Relaxed structures: Ba2CuN2

One point defect at a time was put into Ba2CuN2: Cu vacancy; O interstitial; B interstitial. The perfect cell has 25 atoms. Its lattice was held, and the atoms relaxed.

Ba2CuN2 (I4/mmm), relaxed in r2SCAN:
{"group": "I4/mmm", "cell": {"a": 4.054, "c": 12.992}, "sites": [["Ba", "4e", 0, 0, 0.3496], ["Cu", "2a", 0, 0, 0], ["N", "4e", 0, 0, 0.1376]]}

Ba2CuN2 (I4/mmm), relaxed in PBEsol:
{"group": "I4/mmm", "cell": {"a": 3.995, "c": 12.902}, "sites": [["Ba", "4e", 0, 0, 0.3493], ["Cu", "2a", 0, 0, 0], ["N", "4e", 0, 0, 0.1383]]}

A neutral Cu vacancy in Ba2CuN2 (I4/mmm), 25-atom cell, relaxed in r2SCAN:
{"group": "I4/m", "cell": {"a": 9.065, "c": 12.992}, "sites": [["Ba", "4e", 0, 0, 0.3626], ["Ba", "16i", 0.0959, 0.2886, 0.1519], ["Cu", "8h", 0.1025, 0.3081, 0.5], ["N", "4e", 0, 0, 0.1739], ["N", "16i", 0.1043, 0.3063, 0.3641]]}

A neutral Cu vacancy in Ba2CuN2 (I4/mmm), 25-atom cell, relaxed in PBEsol:
{"group": "I4/m", "cell": {"a": 8.933, "c": 12.902}, "sites": [["Ba", "4e", 0, 0, 0.3627], ["Ba", "16i", 0.0965, 0.2894, 0.152], ["Cu", "8h", 0.1012, 0.3082, 0.5], ["N", "4e", 0, 0, 0.1735], ["N", "16i", 0.1031, 0.3062, 0.3632]]}

A neutral O interstitial in Ba2CuN2 (I4/mmm), 25-atom cell, relaxed in r2SCAN:
26
Lattice="-8.1076 4.0538 0 -4.0538 -8.1076 0 6.0807 2.0269 6.4959" pbc="T T T"
Cu -8.094 0.23 0.363
Ba -2.02 2.135 1.536
N -8.097 -3.892 1.733
N -4.09 0.102 1.702
N 0.019 0.088 1.727
N -4.031 -3.952 1.76
Ba -2.028 -5.98 1.925
Ba -6.074 -1.944 1.936
Ba -2.051 -1.92 1.963
Ba -6.04 2.147 1.971
N -8.089 0.198 2.121
O -2.039 2.196 3.927
Ba -4.077 -4.053 4.537
Ba -4.055 0.076 4.46
Ba -0.012 0.053 4.458
Ba -4.001 4.105 4.534
Ba -0.007 -3.981 4.58
N 1.993 2.045 4.633
N -6.051 -2.026 4.664
N -2.079 -1.959 4.666
N 2.097 -1.933 4.696
N -2.027 1.689 5.212
Cu -6.03 -1.994 6.445
Cu -2.074 -1.904 6.446
Cu 1.985 2.059 6.419
Cu 2.081 -1.9 6.472

A neutral O interstitial in Ba2CuN2 (I4/mmm), 25-atom cell, relaxed in PBEsol:
26
Lattice="-7.9898 3.9949 0 -3.9949 -7.9898 0 5.9924 1.9975 6.4508" pbc="T T T"
Cu -7.976 0.235 0.36
Ba -1.989 2.104 1.52
N -7.977 -3.834 1.731
N -4.036 0.101 1.696
N 0.023 0.08 1.727
N -3.971 -3.892 1.762
Ba -1.999 -5.892 1.91
Ba -5.987 -1.916 1.924
Ba -2.023 -1.89 1.952
Ba -5.948 2.116 1.963
N -7.97 0.197 2.121
O -2.012 2.156 3.887
Ba -0.009 0.044 4.425
Ba -4.003 0.071 4.424
Ba -4.012 -3.993 4.508
Ba -3.946 4.051 4.502
Ba -0.008 -3.924 4.556
N -5.962 -1.996 4.623
N -2.052 -1.929 4.624
N 1.966 2.011 4.585
N 2.066 -1.907 4.658
N -1.997 1.676 5.163
Cu -5.938 -1.97 6.402
Cu -2.048 -1.876 6.401
Cu 2.053 -1.868 6.432
Cu 1.953 2.025 6.37

A neutral B interstitial in Ba2CuN2 (I4/mmm), 25-atom cell, relaxed in r2SCAN:
26
Lattice="-8.1076 4.0538 0 -4.0538 -8.1076 0 6.0807 2.0269 6.4959" pbc="T T T"
Cu -4.068 0.016 0.129
Cu -8.093 0.069 0.181
B 0.025 0.098 0.379
N -8.126 -3.963 1.694
N -4.056 -4.022 1.735
N -0.037 0.166 1.715
Ba -1.95 -5.985 1.821
Ba -2.044 -1.924 1.816
Ba -6.113 1.951 1.814
N -8.056 -0.091 2.019
N -4.058 0.041 1.957
Ba -6.061 -2.033 2.116
Ba -2.095 2.227 2.054
Ba -3.512 -4.031 4.332
Ba -4.572 4.017 4.31
Ba -0.097 0.084 4.539
Ba 0.068 -3.983 4.627
N 1.912 -2.017 4.608
N -1.986 -1.834 4.574
Ba -4.028 0.101 4.582
N 2.036 2.039 4.814
N -2.073 2.446 4.87
Cu -2.015 4.238 5.418
N -5.965 -1.982 5.511
Cu 1.948 -1.971 6.436
Cu -1.98 -1.897 6.398

A neutral B interstitial in Ba2CuN2 (I4/mmm), 25-atom cell, relaxed in PBEsol:
26
Lattice="-7.9898 3.9949 0 -3.9949 -7.9898 0 5.9924 1.9975 6.4508" pbc="T T T"
Cu -4.007 0.003 0.137
Cu -7.972 0.082 0.171
B 0.021 0.124 0.425
N -4.005 -3.984 1.71
N -8.005 -3.908 1.668
Ba -1.919 -5.91 1.784
Ba -2.017 -1.913 1.8
N -0.044 0.158 1.768
Ba -6.027 1.922 1.791
N -7.941 -0.099 2.005
N -4.003 0.033 1.96
Ba -2.069 2.181 2.045
Ba -5.969 -2.012 2.106
Ba -3.468 -4.019 4.278
Ba -4.493 3.941 4.253
N 1.873 -1.987 4.549
N -1.973 -1.83 4.514
Ba -0.091 0.064 4.518
Ba 0.062 -3.941 4.586
Ba -3.97 0.09 4.55
N 2.026 1.988 4.785
N -2.028 2.475 4.833
Cu -1.982 4.261 5.413
N -5.864 -1.86 5.505
Cu -1.952 -1.89 6.332
Cu 1.91 -1.944 6.373
